Relaxed structures: Cd7HgS7Se

One point defect at a time was put into Cd7HgS7Se: S vacancy (site 3 of 7); Se-on-S antisite (site 6 of 7); Cu interstitial. The perfect cell has 48 atoms. Its lattice was held, and the atoms relaxed.

A neutral S vacancy (site 3 of 7) in Cd7HgS7Se (R3m), 48-atom cell, relaxed in r2SCAN:
47
Lattice="6.2727 -3.6216 0 0 7.2431 0 -2.0909 1.2072 27.339" pbc="T T T"
Cd 6.207 3.659 0.043
Cd 4.121 0.046 0.055
Cd 2.02 3.65 0.055
S 4.083 0.097 2.615
S 1.957 3.658 2.615
S -0.093 7.296 2.602
Cd 2.012 6.08 3.438
Cd -0.149 2.45 3.5
Cd 4.075 2.524 3.5
S 2.003 6.086 5.987
S -0.229 2.439 6.067
S 4.045 2.599 6.067
Cd 1.947 1.276 6.743
Cd -0.132 4.918 6.743
Cd 3.988 4.94 7.274
S 2.237 1.248 9.288
S 0.037 4.68 9.288
Cd 4.163 -0.506 9.756
Cd 2.519 3.889 9.756
Cd 0.518 6.943 10.268
Se 4.239 -0.115 12.486
Se 2.218 3.629 12.486
Se 0.115 7.176 12.805
Hg 4.183 2.291 13.614
Hg 0.107 2.473 13.614
Hg 2.29 5.92 13.821
S 0.066 2.394 16.204
S 4.232 2.366 16.204
S 2.159 5.996 16.328
Cd 2.144 1.203 17.106
Cd 0.03 4.784 17.106
Cd 4.279 4.772 17.092
S 2.107 1.2 19.667
S 0.013 4.816 19.667
S 4.21 4.812 19.657
Cd 4.195 -0.016 20.53
Cd 2.111 3.617 20.53
Cd 0.02 7.231 20.54
S 4.156 0.009 23.091
S 2.07 3.638 23.091
S -0.02 7.254 23.097
Cd -0.022 2.429 23.956
Cd 4.157 2.425 23.956
Cd 2.067 6.049 23.973
S -0.062 2.448 26.515
S 4.121 2.45 26.515
S 2.021 6.075 26.534

A neutral S vacancy (site 3 of 7) in Cd7HgS7Se (R3m), 48-atom cell, relaxed in PBEsol:
47
Lattice="6.2172 -3.5895 0 0 7.1791 0 -2.0724 1.1965 27.0887" pbc="T T T"
Cd 6.158 3.623 0.044
Cd 4.091 0.042 0.057
Cd 2.008 3.614 0.057
S 4.053 0.093 2.595
S 1.945 3.622 2.595
S -0.086 7.228 2.581
Cd 2 6.023 3.408
Cd -0.142 2.425 3.471
Cd 4.046 2.498 3.471
S 1.986 6.032 5.936
S -0.225 2.416 6.016
S 4.012 2.575 6.016
Cd 1.932 1.264 6.687
Cd -0.129 4.873 6.687
Cd 3.952 4.896 7.203
S 2.23 1.243 9.207
S 0.038 4.625 9.207
Cd 4.119 -0.512 9.662
Cd 2.502 3.866 9.662
Cd 0.521 6.877 10.162
Se 4.196 -0.108 12.365
Se 2.191 3.598 12.365
Se 0.104 7.118 12.68
Hg 4.14 2.278 13.494
Hg 0.096 2.453 13.494
Hg 2.253 5.878 13.677
S 4.19 2.347 16.053
S 0.062 2.376 16.053
S 2.135 5.946 16.169
Cd 2.12 1.191 16.949
Cd 0.028 4.746 16.949
Cd 4.233 4.734 16.932
S 2.085 1.191 19.488
S 0.01 4.776 19.488
S 4.169 4.771 19.476
Cd 4.154 -0.014 20.342
Cd 2.089 3.587 20.342
Cd 0.016 7.169 20.352
S 4.121 0.008 22.881
S 2.053 3.605 22.881
S -0.019 7.189 22.887
Cd -0.02 2.407 23.738
Cd 4.122 2.403 23.738
Cd 2.05 5.995 23.754
S -0.056 2.423 26.275
S 4.09 2.425 26.275
S 2.009 6.018 26.293

A neutral Se-on-S antisite (site 6 of 7) in Cd7HgS7Se (R3m), 48-atom cell, relaxed in r2SCAN:
48
Lattice="6.2727 -3.6216 0 0 7.2431 0 -2.0909 1.2072 27.339" pbc="T T T"
Cd 0 0.008 0.007
Cd 4.189 -0.004 0.007
Cd 2.084 3.617 0.007
S 0 0.003 2.55
S 4.184 -0.001 2.55
S 2.088 3.62 2.55
Cd 2.091 -1.207 3.368
Cd 0 2.415 3.378
Cd 4.181 2.415 3.368
S 2.091 -1.207 5.912
S -0.001 2.415 5.919
S 4.181 2.414 5.912
Cd 2.091 1.207 6.736
Cd 0 4.831 6.736
Cd 4.18 4.828 6.736
S 2.09 1.208 9.279
S 0 4.83 9.279
S 4.181 4.828 9.279
Cd 0 0.001 10.102
Cd 4.182 0 10.098
Cd 2.09 3.622 10.102
Se 0 0 12.75
Se 4.182 0 12.745
Se 2.091 3.621 12.75
Hg 2.093 -1.207 13.807
Hg -0.001 2.415 13.808
Hg 4.182 2.412 13.807
S 2.097 -1.204 16.351
S -0.005 2.417 16.352
S 4.182 2.408 16.351
Cd 2.084 1.211 17.161
Cd 0.008 4.833 17.161
Cd 4.182 4.82 17.161
S 2.079 1.214 19.707
S 0.013 4.836 19.707
S 4.182 4.814 19.707
Cd 4.182 0 20.476
Cd 0 0 20.555
Cd 2.091 3.621 20.555
S 0 0 23.103
Se 4.182 0 23.113
S 2.091 3.621 23.103
Cd 0.064 2.377 23.984
Cd 4.182 2.488 23.984
Cd 2.028 5.999 23.984
S 0.009 2.409 26.525
S 4.182 2.425 26.525
S 2.081 6.03 26.525

A neutral Se-on-S antisite (site 6 of 7) in Cd7HgS7Se (R3m), 48-atom cell, relaxed in PBEsol:
48
Lattice="6.2172 -3.5895 0 0 7.1791 0 -2.0724 1.1965 27.0887" pbc="T T T"
Cd 0 0.008 0.007
Cd 4.152 -0.004 0.007
Cd 2.066 3.586 0.007
S 0 0.003 2.528
S 4.147 -0.001 2.527
S 2.07 3.588 2.528
Cd 2.072 -1.196 3.336
Cd 0 2.393 3.346
Cd 4.144 2.393 3.336
S 2.072 -1.196 5.857
S -0.001 2.394 5.864
S 4.144 2.393 5.857
Cd 2.073 1.196 6.672
Cd 0 4.788 6.672
Cd 4.143 4.785 6.672
S 2.071 1.197 9.193
S 0 4.787 9.193
S 4.144 4.786 9.193
Cd -0.001 0.001 10.006
Cd 4.144 0 10.002
Cd 2.071 3.59 10.006
Se 0.001 0 12.631
Se 4.146 0 12.627
Se 2.073 3.589 12.631
Hg 2.075 -1.196 13.682
Hg -0.001 2.393 13.683
Hg 4.146 2.391 13.682
S 2.078 -1.193 16.201
S -0.005 2.396 16.201
S 4.145 2.386 16.201
Cd 2.065 1.201 17.006
Cd 0.008 4.79 17.006
Cd 4.145 4.777 17.006
S 2.06 1.204 19.529
S 0.013 4.793 19.529
S 4.145 4.771 19.529
Cd 4.145 0 20.289
Cd 0 0 20.368
Cd 2.073 3.589 20.368
S 0 0 22.892
Se 4.145 0 22.903
S 2.073 3.589 22.892
Cd 0.065 2.355 23.767
Cd 4.145 2.468 23.767
Cd 2.008 5.945 23.767
S 0.009 2.388 26.284
S 4.145 2.403 26.284
S 2.064 5.977 26.284

A neutral Cu interstitial in Cd7HgS7Se (R3m), 48-atom cell, relaxed in r2SCAN:
49
Lattice="6.2727 -3.6216 0 0 7.2431 0 -2.0909 1.2072 27.339" pbc="T T T"
S 4.173 -0.037 2.513
S 2.083 3.583 2.514
S -0.007 7.206 2.514
Cd -0.01 2.378 3.297
Cd 4.176 2.377 3.297
Cd 2.084 5.996 3.297
S -0.011 2.38 5.863
S 4.177 2.379 5.863
S 2.083 5.996 5.863
Cd 2.083 1.17 6.595
Cd -0.008 4.792 6.64
Cd 4.174 4.792 6.64
S 2.083 1.173 9.22
S -0.008 4.794 9.205
S 4.174 4.794 9.205
Cd 4.244 -0.075 10.047
Cd 2.083 3.667 10.047
Cd -0.078 7.168 10.047
Cu 2.083 1.168 11.529
Se 0.157 0.056 12.712
Se 4.01 0.057 12.712
Se 2.083 3.394 12.711
Hg -0.191 2.481 13.906
Hg 4.357 2.481 13.906
Hg 2.084 5.784 13.908
S -0.021 2.385 16.427
S 4.188 2.385 16.427
S 2.084 5.983 16.428
Cd 2.083 1.17 17.208
Cd -0.008 4.791 17.282
Cd 4.175 4.791 17.282
S 2.083 1.169 19.754
S -0.008 4.79 19.802
S 4.175 4.791 19.802
Cd 4.163 -0.032 20.612
Cd 2.083 3.571 20.612
Cd 0.004 7.211 20.612
S 4.172 -0.037 23.145
S 2.083 3.58 23.145
S -0.005 7.206 23.145
Cd -0.009 2.377 23.958
Cd 4.176 2.377 23.958
Cd 2.083 5.995 23.958
S -0.008 2.376 26.5
S 4.175 2.376 26.501
S 2.083 5.997 26.501
Cd 2.083 1.169 27.298
Cd -0.008 4.79 27.3
Cd 4.174 4.79 27.3

A neutral Cu interstitial in Cd7HgS7Se (R3m), 48-atom cell, relaxed in PBEsol:
49
Lattice="6.2172 -3.5895 0 0 7.1791 0 -2.0724 1.1965 27.0887" pbc="T T T"
S 4.134 -0.035 2.488
S 2.065 3.549 2.49
S -0.004 7.144 2.489
Cd -0.013 2.359 3.266
Cd 4.142 2.358 3.266
Cd 2.065 5.941 3.266
S -0.016 2.361 5.807
S 4.145 2.361 5.807
S 2.065 5.936 5.807
Cd 2.065 1.16 6.507
Cd -0.008 4.749 6.591
Cd 4.137 4.749 6.591
S 2.064 1.158 9.107
S -0.008 4.748 9.13
S 4.137 4.748 9.13
Cd 4.197 -0.073 9.959
Cd 2.065 3.62 9.958
Cd -0.068 7.106 9.959
Cu 2.065 1.161 11.39
Se 0.164 0.061 12.606
Se 3.966 0.062 12.605
Se 2.065 3.356 12.606
Hg -0.19 2.462 13.78
Hg 4.318 2.462 13.78
Hg 2.065 5.737 13.781
S -0.023 2.364 16.277
S 4.153 2.364 16.278
S 2.065 5.927 16.278
Cd 2.065 1.159 17.049
Cd -0.007 4.748 17.127
Cd 4.138 4.748 17.127
S 2.065 1.159 19.574
S -0.007 4.748 19.625
S 4.138 4.748 19.625
Cd 4.126 -0.031 20.424
Cd 2.065 3.538 20.424
Cd 0.004 7.148 20.424
S 4.135 -0.036 22.935
S 2.065 3.55 22.935
S -0.005 7.143 22.935
Cd -0.009 2.357 23.737
Cd 4.139 2.357 23.738
Cd 2.065 5.943 23.738
S -0.008 2.356 26.256
S 4.138 2.356 26.258
S 2.065 5.945 26.258
Cd 2.064 1.16 27.046
Cd -0.008 4.748 27.049
Cd 4.138 4.749 27.049
